Relaxed structures: BN

Films of BN with (110) faces were cut to different thicknesses. Each has the bulk's composition, and bare surfaces. The in-plane lattice was held at the bulk's, and all atoms relaxed.

The (110) surface of BN (F-43m), 3.8 Å film, relaxed in PBE (VASP):
6
Lattice="3.6256 0 0 0 2.5637 0 0 0 15.5628" pbc="T T F"
N 1.003 0 6.469
B 1.665 1.282 6.672
B 0.034 0 7.781
N 2.788 1.282 7.781
B 1.665 1.282 8.891
N 1.003 0 9.094

The (110) surface of BN (F-43m), 11.5 Å film, relaxed in PBE (VASP):
18
Lattice="3.6256 0 0 0 2.5637 0 0 0 23.2512" pbc="T T F"
N 0.976 0 6.501
B 1.64 1.282 6.716
B 0.005 0 7.723
N 2.751 1.282 7.747
N 0.918 0 9.063
B 1.82 1.282 9.074
B 0.016 0 10.34
N 2.735 1.282 10.342
N 0.921 0 11.626
B 1.826 1.282 11.626
B 0.016 0 12.911
N 2.735 1.282 12.91
N 0.918 0 14.188
B 1.82 1.282 14.177
B 0.005 0 15.529
N 2.751 1.282 15.504
B 1.64 1.282 16.535
N 0.976 0 16.75
